Computed properties of Sc4LiZnGa2 (P4/mmm)

Sc4LiZnGa2 was derived from Sc2ZnGa (Fm-3m) by replacing 50% of the Zn by Mg in an ordered pattern, then replacing Mg by Li.

Method
The geometry is from r2SCAN (VASP, 520 eV cutoff) under symmetry constraints. Single-point runs followed with r2SCAN-L (VASP). Values from PBEsol (VASP) and the machine-learned potential SevenNet-0 follow a separate relaxation.

Computing times, on virtual CPUs of a shared Intel Xeon server
Method | k-points | One run
r2SCAN (VASP) | 8×8×5 | not given
r2SCAN (GPAW) | 8×8×5 | 14 min on 8 CPUs
PBEsol (VASP) | 8×8×5 | not given
r2SCAN-L (VASP) | 8×8×5 | not given
SevenNet-0 | n/a | under 1 s on 1 CPU
One run is the wall time to compute the 8-atom cell from scratch, at fixed geometry with those k-points, plus any analysis of its bands, orbitals and charges, which differs between methods.

r2SCAN-L is an orbital-free form of r2SCAN, which takes the density's Laplacian in place of the kinetic energy density. The density of states is a broadened average over interpolated bands, and can be 20% or more from the value at the Fermi level itself.

Structure
data_Sc4LiZnGa2
_symmetry_space_group_name_H-M 'P4/mmm'
_symmetry_Int_Tables_number 123
_cell_length_a 4.729
_cell_length_b 4.729
_cell_length_c 6.75
_cell_angle_alpha 90
_cell_angle_beta 90
_cell_angle_gamma 90
loop_
_atom_site_label
_atom_site_fract_x
_atom_site_fract_y
_atom_site_fract_z
Sc1 0 0.5 0.2564
Li1 0 0 0
Zn1 0.5 0.5 0.5
Ga1 0 0 0.5
Ga2 0.5 0.5 0

Properties
Formation energy (eV/atom): r2SCAN gives −0.495, PBEsol gives −0.466, SevenNet-0 gives −0.448
Volume per atom (Å³): r2SCAN gives 18.87, PBEsol gives 18.32, SevenNet-0 gives 19.09
Bulk modulus (GPa): SevenNet-0 gives 71
Density of states at E_F (states/eV per atom): r2SCAN gives 0.61, PBEsol gives 0.68, r2SCAN-L gives 0.67

It has no band gap in r2SCAN, and the states at the Fermi level are mainly Sc d.

Stability
At 0 K, SevenNet-0 finds no imaginary vibration in a supercell of 64 atoms.